Relaxed structures: MgSc2O

In MgSc2O, every Mg atom was replaced by Mn, Ni, Cu or Zn. Each began in the structure of MgSc2O, and the atoms and the lattice relaxed within its symmetry.

MgSc2O (R3m), relaxed in r2SCAN+rVV10:
{"group": "R3m", "cell": {"a": 3.216, "c": 23.113}, "sites": [["Mg", "3a", 0, 0, 0.4471], ["O", "3a", 0, 0, 0.6153], ["Sc", "3a", 0, 0, 0.2291], ["Sc", "3a", 0, 0, 0.9998]]}

MgSc2O (R3m), relaxed in HSE06:
{"group": "R3m", "cell": {"a": 3.226, "c": 23.091}, "sites": [["Mg", "3a", 0, 0, 0.5528], ["O", "3a", 0, 0, 0.3845], ["Sc", "3a", 0, 0, 0.0006], ["Sc", "3a", 0, 0, 0.771]]}

MnSc2O (R3m), spin-polarized, relaxed in PBEsol:
{"group": "R3m", "cell": {"a": 3.053, "c": 21.098}, "sites": [["Mn", "3a", 0, 0, 0.553], ["O", "3a", 0, 0, 0.3845], ["Sc", "3a", 0, 0, 0.7828], ["Sc", "3a", 0, 0, 0.9884]]}

MnSc2O (R3m), spin-polarized, relaxed in r2SCAN+rVV10:
{"group": "R3m", "cell": {"a": 3.084, "c": 21.921}, "sites": [["Mn", "3a", 0, 0, 0.4468], ["O", "3a", 0, 0, 0.6155], ["Sc", "3a", 0, 0, 0.0099], ["Sc", "3a", 0, 0, 0.219]]}

MnSc2O (R3m), spin-polarized, relaxed in HSE06:
{"group": "R3m", "cell": {"a": 3.118, "c": 22.482}, "sites": [["Mn", "3a", 0, 0, 0.4466], ["O", "3a", 0, 0, 0.6156], ["Sc", "3a", 0, 0, 0.0082], ["Sc", "3a", 0, 0, 0.2208]]}

NiSc2O (R3m), relaxed in PBEsol:
{"group": "R3m", "cell": {"a": 3.104, "c": 19.446}, "sites": [["Ni", "3a", 0, 0, 0.447], ["O", "3a", 0, 0, 0.6167], ["Sc", "3a", 0, 0, 0.016], ["Sc", "3a", 0, 0, 0.2115]]}

NiSc2O (R3m), relaxed in r2SCAN+rVV10:
{"group": "R3m", "cell": {"a": 3.11, "c": 19.667}, "sites": [["Ni", "3a", 0, 0, 0.5531], ["O", "3a", 0, 0, 0.3832], ["Sc", "3a", 0, 0, 0.7892], ["Sc", "3a", 0, 0, 0.9832]]}

NiSc2O (R3m), relaxed in HSE06:
{"group": "R3m", "cell": {"a": 3.111, "c": 19.834}, "sites": [["Ni", "3a", 0, 0, 0.5533], ["O", "3a", 0, 0, 0.3832], ["Sc", "3a", 0, 0, 0.7889], ["Sc", "3a", 0, 0, 0.9834]]}

CuSc2O (R3m), relaxed in PBEsol:
{"group": "R3m", "cell": {"a": 3.147, "c": 19.853}, "sites": [["Cu", "3a", 0, 0, 0.5533], ["O", "3a", 0, 0, 0.3832], ["Sc", "3a", 0, 0, 0.7846], ["Sc", "3a", 0, 0, 0.9877]]}

CuSc2O (R3m), relaxed in r2SCAN+rVV10:
{"group": "R3m", "cell": {"a": 3.157, "c": 20.035}, "sites": [["Cu", "3a", 0, 0, 0.5536], ["O", "3a", 0, 0, 0.3829], ["Sc", "3a", 0, 0, 0.786], ["Sc", "3a", 0, 0, 0.9863]]}

CuSc2O (R3m), relaxed in HSE06:
{"group": "R3m", "cell": {"a": 3.168, "c": 20.361}, "sites": [["Cu", "3a", 0, 0, 0.5536], ["O", "3a", 0, 0, 0.3827], ["Sc", "3a", 0, 0, 0.7853], ["Sc", "3a", 0, 0, 0.9872]]}

ZnSc2O (R3m), relaxed in r2SCAN:
{"group": "R3m", "cell": {"a": 3.18, "c": 21.107}, "sites": [["O", "3a", 0, 0, 0.3833], ["Sc", "3a", 0, 0, 0.7793], ["Sc", "3a", 0, 0, 0.9931], ["Zn", "3a", 0, 0, 0.553]]}

ZnSc2O (R3m), relaxed in r2SCAN+rVV10:
{"group": "R3m", "cell": {"a": 3.168, "c": 21.038}, "sites": [["O", "3a", 0, 0, 0.3834], ["Sc", "3a", 0, 0, 0.7794], ["Sc", "3a", 0, 0, 0.993], ["Zn", "3a", 0, 0, 0.553]]}

ZnSc2O (R3m), relaxed in HSE06:
{"group": "R3m", "cell": {"a": 3.185, "c": 21.273}, "sites": [["O", "3a", 0, 0, 0.3831], ["Sc", "3a", 0, 0, 0.7786], ["Sc", "3a", 0, 0, 0.9943], ["Zn", "3a", 0, 0, 0.5528]]}

ZnSc2O (R3m), held on the lattice of MgSc2O, relaxed in r2SCAN:
{"group": "R3m", "cell": {"a": 3.225, "c": 23.169}, "sites": [["O", "3a", 0, 0, 0.6165], ["Sc", "3a", 0, 0, 0.0037], ["Sc", "3a", 0, 0, 0.224], ["Zn", "3a", 0, 0, 0.447]]}

ZnSc2O (R3m), held on the lattice of MgSc2O, relaxed in PBEsol:
{"group": "R3m", "cell": {"a": 3.204, "c": 22.932}, "sites": [["O", "3a", 0, 0, 0.6161], ["Sc", "3a", 0, 0, 0.0031], ["Sc", "3a", 0, 0, 0.2252], ["Zn", "3a", 0, 0, 0.4468]]}

ZnSc2O (R3m), held on the lattice of MgSc2O, relaxed in r2SCAN+rVV10:
{"group": "R3m", "cell": {"a": 3.216, "c": 23.113}, "sites": [["O", "3a", 0, 0, 0.6165], ["Sc", "3a", 0, 0, 0.0038], ["Sc", "3a", 0, 0, 0.2239], ["Zn", "3a", 0, 0, 0.447]]}

ZnSc2O (R3m), held on the lattice of MgSc2O, relaxed in HSE06:
{"group": "R3m", "cell": {"a": 3.226, "c": 23.091}, "sites": [["O", "3a", 0, 0, 0.3832], ["Sc", "3a", 0, 0, 0.7756], ["Sc", "3a", 0, 0, 0.9975], ["Zn", "3a", 0, 0, 0.5525]]}
